Relaxed structures: Fe4CoPt2Ni

The amount of Ga in Fe4CoPt2Ni was varied, by putting it in place of one Pt atom (site 1 of 2) in cells of 32 and 16 atoms. In each cell the atoms and the lattice relaxed.

Ga substituting for Pt (site 1 of 2) in Fe4CoPt2Ni (Amm2), 12.5% Ga, spin-polarized, relaxed in PBEsol (VASP):
{"group": "Cmm2", "cell": {"a": 8.352, "b": 10.277, "c": 8.951}, "sites": [["Co", "4c", 0.25, 0.25, 0.278], ["Co", "4d", 0.2456, 0, 0.7843], ["Fe", "4e", 0, 0.1196, 0.7097], ["Fe", "4e", 0, 0.1269, 0.2062], ["Fe", "4e", 0, 0.3705, 0.21], ["Fe", "4e", 0, 0.3788, 0.7095], ["Fe", "8f", 0.249, 0.1288, 0.0419], ["Fe", "8f", 0.25, 0.3781, 0.5423], ["Ga", "2a", 0, 0, 0.9582], ["Ni", "2a", 0, 0, 0.4647], ["Ni", "2b", 0, 0.5, 0.4654], ["Ni", "4e", 0, 0.2484, 0.9649], ["Pt", "2b", 0, 0.5, 0.9611], ["Pt", "4c", 0.25, 0.25, 0.7923], ["Pt", "4d", 0.2497, 0, 0.2919], ["Pt", "4e", 0, 0.2494, 0.4602]]}

Ga substituting for Pt (site 1 of 2) in Fe4CoPt2Ni (Amm2), 25% Ga, spin-polarized, relaxed in PBEsol (VASP):
16
Lattice="0 -5.1181 0 4.1544 -2.5591 4.471 -4.1544 2.5591 4.471" pbc="T T T"
Ni 0 -2.559 0.338
Ga 0 0 0.377
Fe 0 -3.884 2.603
Fe 0 -1.234 2.603
Fe 2.085 -6.362 4.087
Fe 2.085 -3.874 4.087
Fe -2.085 -1.244 4.087
Fe -2.085 1.244 4.087
Pt 0 -2.559 4.836
Ni 0 0 4.779
Pt 2.073 -5.118 6.325
Pt -2.073 0 6.325
Co -2.111 -2.559 6.394
Co 2.111 -2.559 6.394
Fe 0 -3.783 7.107
Fe 0 -1.335 7.107
